Monoclinic SnSiO3 from first principles

This crystal was derived from MgSiO3 (P21/c) by replacing Mg by Sn.

Method
We optimised the atoms and lattice with plane-wave r2SCAN in our DFT code, keeping the symmetry. We then ran the hybrid PBEsol0 (VASP) on the result. For comparison we relaxed it with PBEsol (our DFT code) and the machine-learned potential SevenNet-l3i5.

Computing times, on virtual CPUs of a shared Intel Xeon (Granite Rapids) server
Method | k-points | One run
r2SCAN (our DFT code) | 2×3×4 | 2.2 min on 4 CPUs
r2SCAN (VASP) | 2×3×4 | not given
PBEsol (our DFT code) | 2×3×4 | 2.9 min on 2 CPUs
r2SCAN+rVV10 (our DFT code) | 2×3×4 | 98 s on 2 CPUs
PBEsol0 (VASP) | 1×1×2 | not given
SevenNet-l3i5 | n/a | 1.9 s on 1 CPU
One run is the wall time to compute the 40-atom cell from scratch, at fixed geometry with those k-points, plus any analysis of its bands, orbitals and charges, which differs between methods.

An atom moved by 1.3 Å as the cell relaxed, so its bonds may not be those that it was built with.

Structure
data_SnSiO3
_symmetry_space_group_name_H-M 'P2/c'
_symmetry_Int_Tables_number 13
_cell_length_a 5.339
_cell_length_b 4.773
_cell_length_c 5.379
_cell_angle_alpha 90
_cell_angle_beta 103.47
_cell_angle_gamma 90
loop_
_atom_site_label
_atom_site_fract_x
_atom_site_fract_y
_atom_site_fract_z
O1 0 0.5 0
O2 0.2587 0.1108 0.8363
Sn1 0.5 0.2169 0.25
Si1 0 0.7019 0.25

Si has 4 O at 1.62 to 1.65 Å; Sn has 4 O at 2.14 to 2.35 Å.

Properties
Property | r2SCAN | PBEsol0 | PBEsol | SevenNet-l3i5
Band gap (eV) | 2.81 | 4.07 | 2.26 | n/a
Formation energy (eV/atom) | −2.280 | n/a | −2.178 | −2.106
Volume per atom (Å³) | 13.33 | n/a | 13.31 | 14.00
Bulk modulus (GPa) | n/a | n/a | n/a | 66
Harmonic-mean electron mass (m_e) | 0.372 | n/a | 0.352 | n/a
Harmonic-mean hole mass (m_e) | 1.25 | n/a | 1.17 | n/a

In r2SCAN the valence edge is mainly Sn s and O p; the conduction edge is mainly Sn p and O s.

Stability
At 0 K, SevenNet-l3i5 finds no imaginary vibration in a supercell of 80 atoms.